Relaxed structures: H2HfWO6

In H2HfWO6, every W atom was replaced by Mo or Te. Each began in the structure of H2HfWO6, and the atoms and the lattice relaxed within its symmetry.

H2HfWO6 (R-3), unstable to distortion according to a learned potential, relaxed in PBE (VASP):
{"group": "R-3", "cell": {"a": 4.693, "c": 14.523}, "sites": [["H", "6c", 0, 0, 0.2444], ["Hf", "3a", 0, 0, 0], ["O", "18f", 0.0138, 0.6506, 0.9124], ["W", "3b", 0, 0, 0.5]]}

H2HfWO6 (R-3), unstable to distortion according to a learned potential, relaxed in r2SCAN (VASP):
{"group": "R-3", "cell": {"a": 4.659, "c": 14.392}, "sites": [["H", "6c", 0, 0, 0.2446], ["Hf", "3a", 0, 0, 0], ["O", "18f", 0.0141, 0.3633, 0.9125], ["W", "3b", 0, 0, 0.5]]}
